Computed properties of LuAgNb4O12 (P-1)

This crystal was modelled from LuAgV4O12 (P-1; itself made from CaV2O6 by substitution) by replacing V by Nb.

Method
The DFT code relaxed the cell in PBEsol, with the DFT code's soft PAW datasets, plane waves to 420 eV, Gaussian smearing of 0.1 eV. That geometry also served for r2SCAN. A copy was also relaxed with the machine-learned potential PET-MAD-S 1.6.

Computing times, on virtual CPUs of a shared Intel Xeon (Granite Rapids) server
Method | k-points | One run
PBEsol | 7×5×5 | 3.9 min on 4 CPUs
r2SCAN | 7×5×5 | 5.1 min on 2 CPUs
PET-MAD-S 1.6 | n/a | under 1 s on 1 CPU
One run is the wall time to compute the 18-atom cell from scratch, at fixed geometry with those k-points, plus any analysis of its bands, orbitals and charges, which differs between methods.

In PBEsol, the conduction edge lies off the points of symmetry and was only roughly located, which at times puts the electron mass 10% or more off.

Properties
Property | Method and value
Band gap (eV) | PBEsol gives 2.29, r2SCAN gives 2.56
Formation energy (eV/atom) | PBEsol gives −2.562
Volume per atom (Å³) | PBEsol gives 17.26, PET-MAD-S 1.6 gives 17.31
Bulk modulus (GPa) | PET-MAD-S 1.6 gives 58
Harmonic-mean electron mass (m_e) | PBEsol gives 1.852

In PBEsol the gap is indirect; the valence edge is mainly Ag d and O p; the conduction edge is mainly Nb d.

Stability
At 0 K, PET-MAD-S 1.6 finds no imaginary vibration in a supercell of 36 atoms.

Structure
Triclinic, P-1 (No. 2), with a = 5.911 Å, b = 7.400 Å, c = 7.603 Å, α = 89.9°, β = 70.3°, γ = 83.2°
O 2i (0.449, 0.609, 0.389), 2i (0.473, 0.404, 0.131), 2i (0.212, 0.847, 0.156), 2i (0.263, 0.196, 0.923), 2i (0.784, 0.164, 0.257), 2i (0.265, 0.181, 0.448)
Nb 2i (0.476, 0.688, 0.130), 2i (0.507, 0.312, 0.372)
Ag 1b (0, 0, 1/2)
Lu 1a (0, 0, 0)

Lu has 6 O at 2.19 to 2.21 Å; Nb has 5 O at 1.76 to 2.18 Å; Ag has 6 O at 2.12 to 2.78 Å.